Relaxed structures: Hf2AlGe4

In Hf2AlGe4, one Hf atom in 8 was replaced by Zr or Nb. All runs used one cell of 28 atoms, in which the atoms and the lattice relaxed.

Hf2AlGe4 (P-4m2), relaxed in PBEsol:
{"group": "P-4m2", "cell": {"a": 3.735, "c": 9.162}, "sites": [["Al", "1a", 0, 0, 0], ["Ge", "1c", 0.5, 0.5, 0.5], ["Ge", "1d", 0, 0, 0.5], ["Ge", "2g", 0, 0.5, 0.8164], ["Hf", "2g", 0, 0.5, 0.2667]]}

Hf2AlGe4 (P-4m2), relaxed in HSE06:
{"group": "P-4m2", "cell": {"a": 3.754, "c": 9.259}, "sites": [["Al", "1a", 0, 0, 0], ["Ge", "1c", 0.5, 0.5, 0.5], ["Ge", "1d", 0, 0, 0.5], ["Ge", "2g", 0, 0.5, 0.8196], ["Hf", "2g", 0, 0.5, 0.2666]]}

Zr substituting for Hf in Hf2AlGe4 (P-4m2), 1 in 8, relaxed in r2SCAN:
28
Lattice="0 7.4929 0 -7.5045 0 0 3.7523 3.7464 9.2982" pbc="T T T"
Ge -5.622 3.756 1.66
Ge -1.882 3.756 1.66
Ge -5.622 7.483 1.66
Ge -1.882 7.483 1.66
Hf -3.752 1.873 2.483
Zr 0 1.873 2.474
Hf -3.752 5.62 2.492
Hf 0 5.62 2.492
Ge -5.626 1.873 4.65
Ge -1.879 1.873 4.65
Ge -3.752 3.746 4.653
Ge 0 3.751 4.655
Ge -1.877 5.62 4.655
Ge 1.877 5.62 4.655
Ge -3.752 7.494 4.653
Ge 0 7.489 4.655
Hf -1.877 3.753 6.815
Hf 1.877 3.753 6.815
Hf -1.877 7.486 6.815
Hf 1.877 7.486 6.815
Ge -3.752 9.366 7.594
Ge 0 9.366 7.6
Ge -3.752 5.62 7.674
Ge 0 5.62 7.657
Al 0 7.52 9.293
Al 3.752 7.536 9.297
Al 0 11.212 9.293
Al 3.752 11.196 9.297

Zr substituting for Hf in Hf2AlGe4 (P-4m2), 1 in 8, relaxed in PBEsol:
28
Lattice="0 7.4695 0 -7.482 0 0 3.741 3.7347 9.1702" pbc="T T T"
Al 0 3.802 -0.001
Al 0 7.402 -0.001
Ge -5.606 3.744 1.678
Ge -1.876 3.744 1.678
Ge -5.606 7.46 1.678
Ge -1.876 7.46 1.678
Hf -3.741 1.867 2.439
Zr 0 1.867 2.432
Hf -3.741 5.602 2.456
Hf 0 5.602 2.456
Ge -5.61 1.867 4.581
Ge -1.872 1.867 4.581
Ge -3.741 3.733 4.588
Ge 0 3.738 4.59
Ge -1.871 5.602 4.594
Ge 1.871 5.602 4.594
Ge -3.741 7.471 4.588
Ge 0 7.466 4.59
Hf -1.871 3.746 6.727
Hf 1.871 3.746 6.727
Hf -1.871 7.458 6.727
Hf 1.871 7.458 6.727
Ge -3.741 9.337 7.423
Ge 0 9.337 7.429
Ge 0 5.602 7.538
Ge -3.741 5.602 7.555
Al 0 7.521 9.167
Al 0 11.152 9.167

Zr substituting for Hf in Hf2AlGe4 (P-4m2), 1 in 8, relaxed in HSE06:
28
Lattice="0 7.5039 0 -7.5188 0 0 3.7594 3.7519 9.2622" pbc="T T T"
Al 0 3.787 0
Al 0 7.469 0
Ge -5.635 3.758 1.668
Ge -1.884 3.758 1.668
Ge -5.635 7.498 1.668
Ge -1.884 7.498 1.668
Hf -3.759 1.876 2.466
Zr 0 1.876 2.462
Hf -3.759 5.628 2.476
Hf 0 5.628 2.474
Ge -5.638 1.876 4.629
Ge -1.881 1.876 4.629
Ge -3.759 3.75 4.634
Ge 0 3.755 4.634
Ge -1.88 5.628 4.636
Ge 1.88 5.628 4.636
Ge -3.759 7.505 4.634
Ge 0 7.501 4.634
Hf -1.88 3.758 6.795
Hf 1.88 3.758 6.795
Hf -1.88 7.497 6.795
Hf 1.88 7.497 6.795
Ge -3.759 5.628 7.625
Ge 0 5.628 7.619
Ge -3.759 9.38 7.559
Ge 0 9.38 7.557
Al 0 7.533 9.259
Al 0 11.227 9.259

Nb substituting for Hf in Hf2AlGe4 (P-4m2), 1 in 8, relaxed in r2SCAN:
28
Lattice="0 7.4607 0 -7.4974 0 0 3.7487 3.7304 9.228" pbc="T T T"
Al -3.749 0.12 0.012
Al 0 0.137 0.002
Al -3.749 3.611 0.012
Al 0 3.593 0.002
Ge -5.647 3.7 1.668
Ge -1.85 3.7 1.668
Ge -5.647 7.492 1.668
Ge -1.85 7.492 1.668
Hf 0 5.596 2.429
Hf -3.749 1.865 2.477
Nb 0 1.865 2.524
Hf -3.749 5.596 2.458
Ge -1.865 1.865 4.607
Ge 1.865 1.865 4.607
Ge -3.749 3.733 4.607
Ge 0 3.726 4.601
Ge -5.622 5.596 4.585
Ge -1.875 5.596 4.585
Ge -3.749 7.458 4.607
Ge 0 7.465 4.601
Hf -1.874 3.707 6.763
Hf 1.874 3.707 6.763
Hf -1.874 7.484 6.763
Hf 1.874 7.484 6.763
Ge -3.749 5.596 7.431
Ge 0 5.596 7.453
Ge -3.749 9.326 7.686
Ge 0 9.326 7.727

Nb substituting for Hf in Hf2AlGe4 (P-4m2), 1 in 8, relaxed in PBEsol:
28
Lattice="0 7.4317 0 -7.4751 0 0 3.7375 3.7159 9.105" pbc="T T T"
Al -3.738 0.187 0.006
Al 0 0.21 0.004
Al -3.738 3.529 0.006
Al 0 3.506 0.004
Ge -5.627 3.685 1.678
Ge -1.848 3.685 1.678
Ge -5.627 7.462 1.678
Ge -1.848 7.462 1.678
Hf -3.738 1.858 2.448
Hf -3.738 5.574 2.406
Hf 0 5.574 2.381
Nb 0 1.858 2.486
Ge -3.738 3.719 4.549
Ge 0 3.711 4.539
Ge -5.606 5.574 4.515
Ge -1.869 5.574 4.515
Ge -3.738 7.428 4.549
Ge 0 7.436 4.539
Ge -1.859 1.858 4.552
Ge 1.859 1.858 4.552
Hf -1.869 3.679 6.684
Hf 1.869 3.679 6.684
Hf -1.869 7.469 6.684
Hf 1.869 7.469 6.684
Ge -3.738 5.574 7.226
Ge 0 5.574 7.243
Ge -3.738 9.29 7.632
Ge 0 9.29 7.661

Nb substituting for Hf in Hf2AlGe4 (P-4m2), 1 in 8, relaxed in HSE06:
28
Lattice="0 7.4695 0 -7.5117 0 0 3.7558 3.7348 9.1885" pbc="T T T"
Al -3.756 0.157 0.012
Al 0 0.18 0.002
Al -3.756 3.578 0.012
Al 0 3.555 0.002
Ge -5.661 3.696 1.674
Ge -1.85 3.696 1.674
Ge -5.661 7.508 1.674
Ge -1.85 7.508 1.674
Hf -3.756 5.602 2.434
Hf 0 5.602 2.405
Hf -3.756 1.867 2.464
Nb 0 1.867 2.513
Ge -1.867 1.867 4.586
Ge 1.867 1.867 4.586
Ge -3.756 3.738 4.587
Ge 0 3.729 4.578
Ge -5.633 5.602 4.56
Ge -1.879 5.602 4.56
Ge -3.756 7.466 4.587
Ge 0 7.476 4.578
Hf -1.878 3.704 6.742
Hf 1.878 3.704 6.742
Hf -1.878 7.501 6.742
Hf 1.878 7.501 6.742
Ge -3.756 5.602 7.346
Ge 0 5.602 7.37
Ge -3.756 9.337 7.684
Ge 0 9.337 7.735
